ZrTiV4N2 (Imma)

ZrTiV4N2 was derived from TiV2N (P4/nmm) by replacing 50% of the Ti by Zr in an ordered pattern.

Structure relaxed by r2SCAN in the program VASP. Relaxed separately: PBEsol (VASP), the machine-learned potential PET-OMat-S and SG4 (VASP).

Computing times, on virtual CPUs of a shared AMD EPYC server
Method | k-points | One run
r2SCAN (VASP) | 7×7×7 | not given
PBEsol (VASP) | 7×7×7 | not given
SG4 (VASP) | 7×7×7 | not given
PET-OMat-S | n/a | under 1 s on 1 CPU
PBEsol+DMFT (w2dynamics) | 8×8×8 | 28 min on 16 CPUs
One run is the wall time to compute the 16-atom cell from scratch, at fixed geometry with those k-points, plus any analysis of its bands, orbitals and charges, which differs between methods. DMFT's k-points and times are for primitive cells, which can have fewer atoms, and one run covers its bands and all the iterations of its loop.

SG4 is a GGA for solids, built on the semiclassical atom's expansion to fourth order. The density of states is a broadened average over interpolated bands, and can be 20% or more from the value at the Fermi level itself.

Property | r2SCAN | PBEsol | PET-OMat-S | SG4
Formation energy (eV/atom) | −0.974 | −0.956 | −0.873 | −0.918
Volume per atom (Å³) | 12.42 | 12.14 | 12.54 | 12.16
Bulk modulus (GPa) | n/a | n/a | 192 | n/a
Density of states within 0.4 eV of E_F (states/eV per atom) | 0.79 | 0.82 | n/a | 0.82

It has no band gap in r2SCAN, and the states at the Fermi level are mainly V d. Dynamical mean-field theory (PBEsol+DMFT in w2dynamics; U = 4.6 eV and J = 0.57 eV on Ti d; U = 5.8 eV and J = 0.64 eV on V d; a static U of 6 eV on N p) describes the paramagnet at 600 K. Such results depend on U and J, and some true Mott insulators stay metals. The paramagnet is a Fermi liquid. It has a mass enhancement of 1.4 and no large unscreened d moment.

At 0 K, PET-OMat-S finds no imaginary vibration in a supercell of 64 atoms. Its r2SCAN energy of mixing from TiV2N and ZrV2N in the P4/nmm structure is +30 meV/atom.

The crystal is orthorhombic (Imma). Its primitive cell in POSCAR format:
ZrTiV4N2
1.0
-3.1302 3.1302 0
-3.1289 -3.1289 0
3.1296 -0.0006 10.1442
N Zr Ti V
4 2 2 8
Direct
0.1976 0.1976 0.8951
0.6952 0.6952 0.8904
0.3048 0.8048 0.1096
0.8024 0.3024 0.1049
0.8047 0.8047 0.1094
0.1953 0.6953 0.8906
0.3017 0.3017 0.1034
0.6983 0.1983 0.8966
0.9625 0.9625 0.425
0.4631 0.4631 0.4262
0.5369 0.0369 0.5738
0.0375 0.5375 0.575
0.0998 0.0998 0.6995
0.5988 0.5988 0.6975
0.4012 0.9012 0.3025
0.9002 0.4002 0.3005